Crystal record: Ni2In (Pnma)

This crystal was derived from Pd2In (Pnma) by replacing Pd by Ni.

How was it computed?
Structure relaxed by r2SCAN in the program VASP. Relaxed separately: the machine-learned potential PET-OMat-S.

Computing times, on virtual CPUs of a shared Intel Xeon server
Method | k-points | One run
r2SCAN (VASP) | 6×8×4 | 4 min on 12 CPUs
PET-OMat-S | n/a | under 1 s on 1 CPU
One run is the wall time to compute the 12-atom cell from scratch, at fixed geometry with those k-points, plus any analysis of its bands, orbitals and charges, which differs between methods.

The properties listed below are for a state with no moment on Ni. The density of states is a broadened average over interpolated bands, and can be 20% or more from the value at the Fermi level itself.

Where are the atoms?
The crystal is orthorhombic (Pnma). Its primitive cell in extended XYZ format, in Å:
12
Lattice="5.3031 0 0 0 3.932 0 0 0 7.7916" pbc="T T T"
Ni 3.086 0.983 5.836
Ni 2.217 2.949 1.955
Ni 4.869 2.949 1.94
Ni 0.434 0.983 5.851
Ni 3.405 0.983 0.584
Ni 1.898 2.949 7.208
Ni 4.549 2.949 4.48
Ni 0.754 0.983 3.312
In 3.514 0.983 3.145
In 1.789 2.949 4.647
In 4.44 2.949 7.04
In 0.863 0.983 0.751

What is known of its stability?
At 0 K, PET-OMat-S finds no imaginary vibration in a supercell of 48 atoms.

What does the calculation predict?
Property | r2SCAN | PET-OMat-S
Formation energy (eV/atom) | −0.056 | −0.059
Volume per atom (Å³) | 13.54 | 13.88
Bulk modulus (GPa) | n/a | 139
Density of states within 0.4 eV of E_F (states/eV per atom) | 0.74 | n/a

It has no band gap in r2SCAN, and the states at the Fermi level are mainly Ni d.